Orthorhombic Ag3Zn3Si2 from first principles

This crystal was built from Ag3Zn3Sn2 (Pmm2; itself made from Ag3Sn by substitution) by replacing Sn by Si.

How was it computed?
We optimised the atoms and lattice with plane-wave r2SCAN, keeping the symmetry. For comparison we relaxed it with PBE and the machine-learned potential PET-OMat-S.

Computing times, on virtual CPUs of a shared Intel Xeon (Granite Rapids) server
Method | k-points | One run
r2SCAN | 8×6×7 | 3.3 min on 2 CPUs
PBE | 8×6×7 | 2.9 min on 1 CPU
r2SCAN+SOC | 8×6×7 | 9.3 min on 2 CPUs
PET-OMat-S | n/a | under 1 s on 1 CPU
One run is the wall time to compute the 8-atom cell from scratch, at fixed geometry with those k-points, plus any analysis of its bands, orbitals and charges, which differs between methods.

The density of states is a broadened average over interpolated bands, and can be 20% or more from the value at the Fermi level itself.

Where are the atoms?
The crystal is orthorhombic (Pmm2). Its primitive cell in extended XYZ format, in Å:
8
Lattice="-4.5149 0 0 0 5.7192 0 0 0 -4.8957" pbc="T T T"
Zn -2.257 0 -1.712
Zn 0 1.399 -0.805
Zn 0 4.32 -0.805
Ag 0 2.86 -3.14
Ag -2.257 1.406 -4.173
Ag -2.257 4.313 -4.173
Si 0 0 -3.225
Si -2.257 2.86 -1.549

What does the calculation predict?
Property | Method and value
Formation energy (eV/atom) | r2SCAN gives 0.240, PBE gives 0.182, PET-OMat-S gives 0.174
Volume per atom (Å³) | r2SCAN gives 15.80, PBE gives 16.31, PET-OMat-S gives 16.32
Density of states at E_F (states/eV per atom) | r2SCAN gives 0.29, PBE gives 0.35

It has no band gap in r2SCAN, and the states at the Fermi level are mainly Si p and Zn s.

What is known of its stability?
At 0 K, PET-OMat-S finds it unstable, with imaginary vibration at the zone centre (down to 82i cm⁻¹). In r2SCAN it is unstable against its elements.